Relaxed structures: SrSc2HfGe2

Films of SrSc2HfGe2 with (100) faces were cut to different thicknesses. Each has the bulk's composition, and bare surfaces. Indices refer to the conventional cell of the ordered crystal (I4mm). The in-plane lattice was held at the bulk's, and all atoms relaxed.

The (100) surface of SrSc2HfGe2 (I4mm), 6.3 Å film, relaxed in PBE (GPAW):
18
Lattice="16.0726 0 0 0 4.2261 0 0 0 17.2259" pbc="T T F"
Sc 7.932 0 6.094
Ge 5.927 2.113 6.334
Sc 0.492 0 6.412
Ge 9.806 2.113 6.743
Sr 13.061 2.113 6.665
Hf 3.073 2.113 7.067
Ge 2.158 0 8.613
Sr 5.26 0 8.613
Hf 10.111 0 8.613
Ge 14.486 0 8.613
Sc 0.241 2.113 8.613
Sc 7.704 2.113 8.613
Hf 3.073 2.113 10.159
Ge 9.806 2.113 10.483
Sr 13.061 2.113 10.561
Sc 0.492 0 10.814
Ge 5.927 2.113 10.892
Sc 7.932 0 11.132

The (100) surface of SrSc2HfGe2 (I4mm), 8.5 Å film, relaxed in PBE (GPAW):
24
Lattice="16.0726 0 0 0 4.2261 0 0 0 19.3389" pbc="T T F"
Sc 1.076 0 5.859
Sr 12.696 2.113 6.037
Sc 7.792 0 6.795
Hf 3.244 2.113 7.205
Ge 5.948 2.113 7.186
Ge 9.777 2.113 7.161
Ge 14.561 0 7.342
Sc 0.177 2.113 7.847
Ge 2.051 0 8.431
Hf 10.165 0 8.947
Sc 7.821 2.113 9.169
Sr 5.057 0 9.581
Sr 13.094 2.113 9.758
Sc 15.857 0 10.17
Hf 2.129 2.113 10.392
Ge 10.087 2.113 10.908
Sc 8.213 0 11.492
Ge 6.525 2.113 11.996
Hf 11.28 0 12.134
Ge 1.741 0 12.178
Ge 13.984 0 12.153
Sc 15.828 2.113 12.543
Sr 4.659 0 13.302
Sc 9.113 2.113 13.48
